Mg14AgSb (P-6m2)

This crystal was built from Mg14ZnSb (P-6m2) by replacing Zn by Ag.

Structure relaxed by r2SCAN in the program VASP. Relaxed separately: PBEsol (VASP) and the machine-learned potential SevenNet-l3i5.

Computing times, on virtual CPUs of a shared Intel Xeon server
Method | k-points | One run
r2SCAN (VASP) | 6×6×3 | 4.4 min on 2 CPUs
PBEsol (VASP) | 6×6×3 | 92 s on 1 CPU
r2SCAN+rVV10 (VASP) | 6×6×3 | 14 min on 1 CPU
SevenNet-l3i5 | n/a | under 1 s on 1 CPU
One run is the wall time to compute the 16-atom cell from scratch, at fixed geometry with those k-points, plus any analysis of its bands, orbitals and charges, which differs between methods.

The density of states is a broadened average over interpolated bands, and can be 20% or more from the value at the Fermi level itself.

data_Mg14AgSb
_symmetry_space_group_name_H-M 'P-6m2'
_symmetry_Int_Tables_number 187
_cell_length_a 6.272
_cell_length_b 6.272
_cell_length_c 10.223
_cell_angle_alpha 90
_cell_angle_beta 90
_cell_angle_gamma 120
loop_
_atom_site_label
_atom_site_fract_x
_atom_site_fract_y
_atom_site_fract_z
Mg1 0.5012 0.0023 0
Mg2 0.0004 0.5002 0.5
Mg3 0.1664 0.3328 0.2429
Mg4 0.6667 0.3333 0.2517
Ag1 0 0 0
Sb1 0 0 0.5

Property | Method and value
Formation energy (eV/atom) | r2SCAN gives −0.046, PBEsol gives −0.054, SevenNet-l3i5 gives −0.048
Volume per atom (Å³) | r2SCAN gives 21.76, PBEsol gives 21.75, SevenNet-l3i5 gives 22.38
Bulk modulus (GPa) | SevenNet-l3i5 gives 41
Density of states within 0.4 eV of E_F (states/eV per atom) | r2SCAN gives 0.35, PBEsol gives 0.39

It has no band gap in r2SCAN, and the states at the Fermi level are mainly Mg p and Mg s.

At 0 K, SevenNet-l3i5 finds no imaginary vibration in a supercell of 64 atoms.